Relaxed structures: LaIrPtGa2

In LaIrPtGa2, one Pt atom in 6 was replaced by Co, Cu or Au. All runs used one cell of 30 atoms, in which the atoms and the lattice relaxed.

LaIrPtGa2 (Cmme), relaxed in PBEsol:
{"group": "Cmme", "cell": {"a": 6.089, "b": 6.103, "c": 10.109}, "sites": [["Ga", "4b", 0.25, 0, 0.5], ["Ga", "4g", 0, 0.25, 0.8765], ["Ir", "4a", 0.25, 0, 0], ["La", "4g", 0, 0.25, 0.2396], ["Pt", "4g", 0, 0.25, 0.631]]}

LaIrPtGa2 (Cmme), relaxed in r2SCAN:
{"group": "Cmme", "cell": {"a": 6.143, "b": 6.157, "c": 10.139}, "sites": [["Ga", "4b", 0.25, 0, 0.5], ["Ga", "4g", 0, 0.25, 0.878], ["Ir", "4a", 0.25, 0, 0], ["La", "4g", 0, 0.25, 0.2399], ["Pt", "4g", 0, 0.25, 0.6304]]}

Co substituting for Pt in LaIrPtGa2 (Cmme), 1 in 6, relaxed in PBEsol:
{"group": "Cmm2", "cell": {"a": 6.083, "b": 18.227, "c": 10.05}, "sites": [["Co", "2a", 0, 0, 0.632], ["Ga", "2a", 0, 0, 0.8659], ["Ga", "2b", 0, 0.5, 0.1209], ["Ga", "4c", 0.25, 0.25, 0.5005], ["Ga", "4e", 0, 0.1673, 0.1243], ["Ga", "4e", 0, 0.3335, 0.8752], ["Ga", "8f", 0.2367, 0.078, 0.5072], ["Ir", "4c", 0.25, 0.25, 0.9991], ["Ir", "8f", 0.2468, 0.083, 0.9983], ["La", "2a", 0, 0, 0.2359], ["La", "2b", 0, 0.5, 0.7605], ["La", "4e", 0, 0.1664, 0.7589], ["La", "4e", 0, 0.3355, 0.2413], ["Pt", "2b", 0, 0.5, 0.3689], ["Pt", "4e", 0, 0.1658, 0.371], ["Pt", "4e", 0, 0.3362, 0.6267]]}

Co substituting for Pt in LaIrPtGa2 (Cmme), 1 in 6, relaxed in r2SCAN:
{"group": "Cmm2", "cell": {"a": 6.137, "b": 18.385, "c": 10.082}, "sites": [["Co", "2a", 0, 0, 0.6314], ["Ga", "2a", 0, 0, 0.8678], ["Ga", "2b", 0, 0.5, 0.1192], ["Ga", "4c", 0.25, 0.25, 0.5006], ["Ga", "4e", 0, 0.1672, 0.1227], ["Ga", "4e", 0, 0.3334, 0.8768], ["Ga", "8f", 0.2359, 0.0779, 0.5071], ["Ir", "4c", 0.25, 0.25, 0.9991], ["Ir", "8f", 0.2472, 0.0832, 0.9983], ["La", "2a", 0, 0, 0.236], ["La", "2b", 0, 0.5, 0.7602], ["La", "4e", 0, 0.1664, 0.7587], ["La", "4e", 0, 0.3356, 0.2419], ["Pt", "2b", 0, 0.5, 0.3692], ["Pt", "4e", 0, 0.1662, 0.3714], ["Pt", "4e", 0, 0.3362, 0.626]]}

Cu substituting for Pt in LaIrPtGa2 (Cmme), 1 in 6, relaxed in PBEsol:
{"group": "Cmm2", "cell": {"a": 6.079, "b": 18.25, "c": 10.086}, "sites": [["Cu", "2a", 0, 0, 0.6358], ["Ga", "2a", 0, 0, 0.8739], ["Ga", "2b", 0, 0.5, 0.1225], ["Ga", "4c", 0.25, 0.25, 0.5009], ["Ga", "4e", 0, 0.1674, 0.1238], ["Ga", "4e", 0, 0.3337, 0.8742], ["Ga", "8f", 0.2408, 0.0799, 0.5038], ["Ir", "4c", 0.25, 0.25, 0.9983], ["Ir", "8f", 0.2492, 0.0836, 0.9991], ["La", "2a", 0, 0, 0.2366], ["La", "2b", 0, 0.5, 0.7598], ["La", "4e", 0, 0.1681, 0.7591], ["La", "4e", 0, 0.3349, 0.2418], ["Pt", "2b", 0, 0.5, 0.3692], ["Pt", "4e", 0, 0.166, 0.3697], ["Pt", "4e", 0, 0.3359, 0.6275]]}

Cu substituting for Pt in LaIrPtGa2 (Cmme), 1 in 6, relaxed in r2SCAN:
{"group": "Cmm2", "cell": {"a": 6.13, "b": 18.418, "c": 10.124}, "sites": [["Cu", "2a", 0, 0, 0.6355], ["Ga", "2a", 0, 0, 0.8766], ["Ga", "2b", 0, 0.5, 0.1209], ["Ga", "4c", 0.25, 0.25, 0.501], ["Ga", "4e", 0, 0.1674, 0.1221], ["Ga", "4e", 0, 0.3336, 0.8757], ["Ga", "8f", 0.2408, 0.08, 0.5035], ["Ir", "4c", 0.25, 0.25, 0.9982], ["Ir", "8f", 0.2495, 0.0837, 0.9992], ["La", "2a", 0, 0, 0.237], ["La", "2b", 0, 0.5, 0.7595], ["La", "4e", 0, 0.168, 0.7588], ["La", "4e", 0, 0.335, 0.2422], ["Pt", "2b", 0, 0.5, 0.3695], ["Pt", "4e", 0, 0.1661, 0.37], ["Pt", "4e", 0, 0.336, 0.6269]]}

Au substituting for Pt in LaIrPtGa2 (Cmme), 1 in 6, relaxed in PBEsol:
{"group": "Cmm2", "cell": {"a": 6.099, "b": 18.289, "c": 10.159}, "sites": [["Au", "2a", 0, 0, 0.6328], ["Ga", "2a", 0, 0, 0.8826], ["Ga", "2b", 0, 0.5, 0.1247], ["Ga", "4c", 0.25, 0.25, 0.5001], ["Ga", "4e", 0, 0.1665, 0.123], ["Ga", "4e", 0, 0.3333, 0.8761], ["Ga", "8f", 0.246, 0.4146, 0.4969], ["Ir", "4c", 0.25, 0.25, 0.9998], ["Ir", "8f", 0.248, 0.4163, 0.0006], ["La", "2a", 0, 0, 0.2406], ["La", "2b", 0, 0.5, 0.7615], ["La", "4e", 0, 0.168, 0.7614], ["La", "4e", 0, 0.3327, 0.239], ["Pt", "2b", 0, 0.5, 0.3691], ["Pt", "4e", 0, 0.1673, 0.3676], ["Pt", "4e", 0, 0.3329, 0.6321]]}

Au substituting for Pt in LaIrPtGa2 (Cmme), 1 in 6, relaxed in r2SCAN:
{"group": "Cmm2", "cell": {"a": 6.15, "b": 18.459, "c": 10.193}, "sites": [["Au", "2a", 0, 0, 0.632], ["Ga", "2a", 0, 0, 0.8848], ["Ga", "2b", 0, 0.5, 0.1233], ["Ga", "4c", 0.25, 0.25, 0.5], ["Ga", "4e", 0, 0.1665, 0.1215], ["Ga", "4e", 0, "1/3", 0.8778], ["Ga", "8f", 0.245, 0.4143, 0.4967], ["Ir", "4c", 0.25, 0.25, 0.9999], ["Ir", "8f", 0.248, 0.4163, 0.0007], ["La", "2a", 0, 0, 0.2415], ["La", "2b", 0, 0.5, 0.7611], ["La", "4e", 0, 0.1679, 0.761], ["La", "4e", 0, 0.3325, 0.2391], ["Pt", "2b", 0, 0.5, 0.3697], ["Pt", "4e", 0, 0.1672, 0.3682], ["Pt", "4e", 0, 0.3328, 0.6318]]}
